Crystal record: Sr2HgAsSb (Cmc21)

The starting structure is a calculated one from the Open Quantum Materials Database.

HSE06: hybrid DFT (our DFT code), gave the structure
r2SCAN: meta-GGA DFT (our DFT code), relaxed for itself
MACE-MPA-0: machine-learned potential, relaxed for itself
r2SCAN+D3(BJ): meta-GGA DFT (our DFT code), relaxed for itself

Computing times, on virtual CPUs of a shared AMD EPYC server
Method | k-points | One run
HSE06 (our DFT code) | 6×6×3 | 98 s on 6 CPUs
HSE06 (VASP) | 4×4×2 | not given
r2SCAN (our DFT code) | 6×6×3 | 92 s on 2 CPUs
r2SCAN+D3(BJ) (our DFT code) | 6×6×3 | 87 s on 1 CPU
TASK (VASP) | 6×6×3 | not given
sX-LDA (VASP) | 3×3×2 | not given
MACE-MPA-0 | n/a | under 1 s on 1 CPU
One run is the wall time to compute the 10-atom cell from scratch, at fixed geometry with those k-points, plus any analysis of its bands, orbitals and charges, which differs between methods. Semilocal runs correct the energies, forces and stresses of HSE06 (VASP) for a coarse k-mesh, and a single run's time leaves them out.

Spin-orbit coupling is left out of the properties listed below, though the crystal holds Hg and Sb.

data_Sr2HgAsSb
_symmetry_space_group_name_H-M 'Cmc21'
_symmetry_Int_Tables_number 36
_cell_length_a 4.605
_cell_length_b 16.994
_cell_length_c 7.998
_cell_angle_alpha 90
_cell_angle_beta 90
_cell_angle_gamma 90
loop_
_atom_site_label
_atom_site_fract_x
_atom_site_fract_y
_atom_site_fract_z
As1 0 0.1727 0.2546
Sr1 0 0.0348 0.5024
Sr2 0 0.2155 0.8771
Sb1 0 0.4272 0.2952
Hg1 0 0.5936 0.1681

At 0 K, PBEsol in our DFT code finds no imaginary vibration at the zone centre.

Band gap (eV): HSE06 gives 0.43, r2SCAN gives 0.20, r2SCAN+D3(BJ) gives 0.24
Formation energy (eV/atom): HSE06 gives −0.969, r2SCAN gives −1.018, MACE-MPA-0 gives −0.824, r2SCAN+D3(BJ) gives −1.030
Volume per atom (Å³): HSE06 gives 31.29, r2SCAN gives 31.31, MACE-MPA-0 gives 31.37, r2SCAN+D3(BJ) gives 30.61
Bulk modulus (GPa): MACE-MPA-0 gives 34
Shear modulus (GPa): MACE-MPA-0 gives 16
Debye temperature from elasticity (K): MACE-MPA-0 gives 172
Highest TO phonon at Γ (cm⁻¹): MACE-MPA-0 gives 150

In HSE06 the gap is direct; the valence edge is mainly Sb p.